Relaxed structures: CoCu2Al4

Films of CoCu2Al4 with (11-20) faces were cut to different thicknesses. Each has the bulk's composition, and bare surfaces. Indices refer to the conventional cell of the ordered crystal (R-3m). The in-plane lattice was held at the bulk's, and all atoms relaxed.

CoCu2Al4 (R-3m), spin-polarized, relaxed in r2SCAN:
{"group": "R-3m", "cell": {"a": 2.75, "c": 42.769}, "sites": [["Al", "6c", 0, 0, 0.2107], ["Al", "6c", 0, 0, 0.3602], ["Co", "3b", 0, 0, 0.5], ["Cu", "6c", 0, 0, 0.0739]]}

The (11-20) surface of CoCu2Al4 (R-3m), 4.1 Å film, spin-polarized, relaxed in r2SCAN:
21
Lattice="14.3482 0.012 0 -0.531 4.7334 0 0 0 15.7535" pbc="T T F"
Al 13.147 0.606 6.454
Al 5.045 1.441 6.468
Al 8.772 3.304 6.468
Al 0.67 4.14 6.454
Cu 11.007 1.992 6.619
Cu 2.81 2.754 6.619
Co 7.174 0.006 6.738
Cu 3.083 0.437 7.877
Al 9.125 0.982 7.877
Al 0.91 1.74 7.877
Co 6.909 2.373 7.877
Al 12.907 3.005 7.877
Al 4.693 3.764 7.877
Cu 10.734 4.309 7.877
Co 7.174 0.006 9.015
Cu 11.007 1.992 9.135
Cu 2.81 2.754 9.135
Al 13.147 0.606 9.3
Al 5.045 1.441 9.285
Al 8.772 3.304 9.285
Al 0.67 4.14 9.3

The (11-20) surface of CoCu2Al4 (R-3m), 4.1 Å film, spin-polarized, relaxed in PBEsol:
21
Lattice="14.2613 0.0002 0 -0.5317 4.7395 0 0 0 15.7535" pbc="T T F"
Al 13.038 0.613 6.434
Al 0.692 4.126 6.434
Al 5.091 1.418 6.472
Al 8.638 3.321 6.472
Cu 10.916 2.027 6.622
Cu 2.813 2.712 6.622
Co 7.131 0 6.781
Cu 3.102 0.407 7.877
Al 9.019 1.037 7.877
Al 0.908 1.717 7.877
Co 6.865 2.37 7.877
Al 12.822 3.023 7.877
Al 4.71 3.703 7.877
Cu 10.627 4.333 7.877
Co 7.131 0 8.973
Cu 10.916 2.027 9.132
Cu 2.813 2.712 9.132
Al 13.038 0.613 9.319
Al 5.091 1.418 9.281
Al 8.638 3.321 9.281
Al 0.692 4.126 9.319

The (11-20) surface of CoCu2Al4 (R-3m), 5.5 Å film, spin-polarized, relaxed in r2SCAN:
28
Lattice="14.3482 0.012 0 -0.531 4.7334 0 0 0 17.1302" pbc="T T F"
Al 13.135 0.646 6.421
Al 0.683 4.099 6.421
Al 5.051 1.421 6.533
Al 8.766 3.325 6.533
Cu 11.001 2.025 6.683
Cu 2.816 2.721 6.683
Co 7.174 0.006 6.823
Cu 3.073 0.372 7.748
Cu 10.744 4.373 7.748
Al 9.11 1.008 7.827
Al 0.921 1.704 7.82
Al 12.896 3.042 7.82
Al 4.707 3.737 7.827
Co 6.909 2.373 7.872
Co 7.174 0.006 9.258
Al 13.162 0.675 9.311
Al 4.972 1.37 9.303
Al 8.845 3.375 9.303
Al 0.655 4.071 9.311
Cu 11.01 2.007 9.383
Cu 2.807 2.739 9.383
Co 6.909 2.373 10.307
Cu 3.081 0.354 10.447
Cu 10.736 4.392 10.447
Al 9.031 0.958 10.597
Al 4.786 3.787 10.597
Al 0.948 1.732 10.709
Al 12.869 3.013 10.709

The (11-20) surface of CoCu2Al4 (R-3m), 5.5 Å film, spin-polarized, relaxed in PBEsol:
28
Lattice="14.2613 0.0002 0 -0.5317 4.7395 0 0 0 17.1302" pbc="T T F"
Al 13.031 0.683 6.406
Al 0.698 4.057 6.406
Al 5.129 1.352 6.494
Al 8.6 3.388 6.494
Cu 10.893 2.089 6.725
Cu 2.837 2.65 6.725
Co 7.131 0 6.946
Cu 3.109 0.312 7.726
Cu 10.62 4.428 7.726
Al 8.991 1.09 7.844
Al 0.93 1.656 7.831
Al 12.8 3.084 7.831
Al 4.738 3.65 7.844
Co 6.865 2.37 7.861
Co 7.131 0 9.269
Al 13.066 0.714 9.299
Al 5.004 1.28 9.286
Al 8.725 3.459 9.286
Al 0.664 4.026 9.299
Cu 10.886 2.058 9.404
Cu 2.843 2.681 9.404
Co 6.865 2.37 10.184
Cu 3.102 0.28 10.405
Cu 10.627 4.459 10.405
Al 8.866 1.018 10.636
Al 4.863 3.722 10.636
Al 0.964 1.687 10.724
Al 12.765 3.053 10.724

The (11-20) surface of CoCu2Al4 (R-3m), 6.9 Å film, spin-polarized, relaxed in r2SCAN:
35
Lattice="14.3482 0.012 0 -0.531 4.7334 0 0 0 18.507" pbc="T T F"
Al 13.072 0.69 6.386
Al 0.745 4.056 6.386
Al 5.098 1.378 6.494
Al 8.719 3.368 6.494
Cu 10.968 2.077 6.669
Cu 2.849 2.668 6.669
Co 7.174 0.006 6.901
Cu 3.115 0.326 7.786
Al 9.068 1.082 7.837
Al 0.921 1.667 7.795
Al 12.897 3.078 7.795
Al 4.749 3.664 7.837
Cu 10.702 4.419 7.786
Co 6.909 2.373 7.918
Co 7.174 0.006 9.253
Al 13.087 0.711 9.253
Al 5.085 1.33 9.253
Cu 10.985 2.13 9.253
Cu 2.832 2.616 9.253
Al 8.732 3.415 9.253
Al 0.73 4.034 9.253
Co 6.909 2.373 10.589
Cu 3.115 0.326 10.721
Al 9.068 1.082 10.67
Al 0.921 1.667 10.712
Al 12.897 3.078 10.712
Al 4.749 3.664 10.67
Cu 10.702 4.419 10.721
Co 7.174 0.006 11.606
Cu 10.968 2.077 11.838
Cu 2.849 2.668 11.838
Al 5.098 1.378 12.013
Al 8.719 3.368 12.013
Al 13.072 0.69 12.121
Al 0.745 4.056 12.121

The (11-20) surface of CoCu2Al4 (R-3m), 6.9 Å film, spin-polarized, relaxed in PBEsol:
35
Lattice="14.2613 0.0002 0 -0.5317 4.7395 0 0 0 18.507" pbc="T T F"
Al 12.976 0.688 6.352
Al 0.753 4.052 6.352
Al 5.115 1.382 6.49
Al 8.615 3.357 6.49
Cu 10.879 2.072 6.686
Cu 2.85 2.668 6.686
Co 7.131 0 6.904
Cu 3.118 0.329 7.774
Al 8.983 1.068 7.847
Al 0.921 1.656 7.794
Al 12.809 3.083 7.794
Al 4.747 3.672 7.847
Cu 10.612 4.411 7.774
Co 6.865 2.37 7.909
Co 7.131 0 9.253
Al 12.987 0.7 9.253
Al 5.075 1.329 9.253
Cu 10.903 2.125 9.253
Cu 2.826 2.615 9.253
Al 8.655 3.411 9.253
Al 0.743 4.04 9.253
Co 6.865 2.37 10.598
Cu 3.118 0.329 10.733
Al 8.983 1.068 10.66
Al 0.921 1.656 10.713
Al 12.809 3.083 10.713
Al 4.747 3.672 10.66
Cu 10.612 4.411 10.733
Co 7.131 0 11.603
Cu 10.879 2.072 11.821
Cu 2.85 2.668 11.821
Al 5.115 1.382 12.017
Al 8.615 3.357 12.017
Al 12.976 0.688 12.155
Al 0.753 4.052 12.155
